Relaxed structures: Pb3ZrTi2O9

Hydrostatic pressure was applied to Pb3ZrTi2O9. The atoms and the lattice relaxed at each pressure.

Pb3ZrTi2O9 (Cmmm), at 1.5 GPa, relaxed in r2SCAN (VASP):
{"group": "Cmmm", "cell": {"a": 5.663, "b": 16.97, "c": 4.026}, "sites": [["O", "2a", 0, 0, 0], ["O", "4f", 0.25, 0.25, 0.5], ["O", "4i", 0, 0.327, 0], ["O", "8q", 0.2363, 0.4136, 0.5], ["Pb", "2b", 0, 0.5, 0], ["Pb", "4i", 0, 0.178, 0], ["Ti", "4j", 0, 0.3337, 0.5], ["Zr", "2d", 0, 0, 0.5]]}

Pb3ZrTi2O9 (Cmmm), at 1.5 GPa, relaxed in PBEsol (VASP):
{"group": "Cmmm", "cell": {"a": 5.634, "b": 16.892, "c": 4.009}, "sites": [["O", "2a", 0, 0, 0], ["O", "4f", 0.25, 0.25, 0.5], ["O", "4i", 0, 0.3271, 0], ["O", "8q", 0.2366, 0.4135, 0.5], ["Pb", "2b", 0, 0.5, 0], ["Pb", "4i", 0, 0.1775, 0], ["Ti", "4j", 0, 0.3334, 0.5], ["Zr", "2d", 0, 0, 0.5]]}

Pb3ZrTi2O9 (Cmmm), at 3 GPa, relaxed in r2SCAN (VASP):
{"group": "Cmmm", "cell": {"a": 5.647, "b": 16.921, "c": 4.016}, "sites": [["O", "2a", 0, 0, 0], ["O", "4f", 0.25, 0.25, 0.5], ["O", "4i", 0, 0.3271, 0], ["O", "8q", 0.2366, 0.4135, 0.5], ["Pb", "2b", 0, 0.5, 0], ["Pb", "4i", 0, 0.1774, 0], ["Ti", "4j", 0, 0.3334, 0.5], ["Zr", "2d", 0, 0, 0.5]]}

Pb3ZrTi2O9 (Cmmm), at 3 GPa, relaxed in PBEsol (VASP):
{"group": "Cmmm", "cell": {"a": 5.618, "b": 16.843, "c": 3.998}, "sites": [["O", "2a", 0, 0, 0], ["O", "4f", 0.25, 0.25, 0.5], ["O", "4i", 0, 0.3272, 0], ["O", "8q", 0.2369, 0.4134, 0.5], ["Pb", "2b", 0, 0.5, 0], ["Pb", "4i", 0, 0.1768, 0], ["Ti", "4j", 0, 0.3331, 0.5], ["Zr", "2d", 0, 0, 0.5]]}

Pb3ZrTi2O9 (Cmmm), at 4.5 GPa, relaxed in r2SCAN (VASP):
{"group": "Cmmm", "cell": {"a": 5.631, "b": 16.875, "c": 4.006}, "sites": [["O", "2a", 0, 0, 0], ["O", "4f", 0.25, 0.25, 0.5], ["O", "4i", 0, 0.3272, 0], ["O", "8q", 0.2368, 0.4134, 0.5], ["Pb", "2b", 0, 0.5, 0], ["Pb", "4i", 0, 0.1768, 0], ["Ti", "4j", 0, 0.3332, 0.5], ["Zr", "2d", 0, 0, 0.5]]}

Pb3ZrTi2O9 (Cmmm), at 4.5 GPa, relaxed in PBEsol (VASP):
{"group": "Cmmm", "cell": {"a": 5.602, "b": 16.797, "c": 3.988}, "sites": [["O", "2a", 0, 0, 0], ["O", "4f", 0.25, 0.25, 0.5], ["O", "4i", 0, 0.3273, 0], ["O", "8q", 0.2371, 0.4134, 0.5], ["Pb", "2b", 0, 0.5, 0], ["Pb", "4i", 0, 0.1763, 0], ["Ti", "4j", 0, 0.3329, 0.5], ["Zr", "2d", 0, 0, 0.5]]}
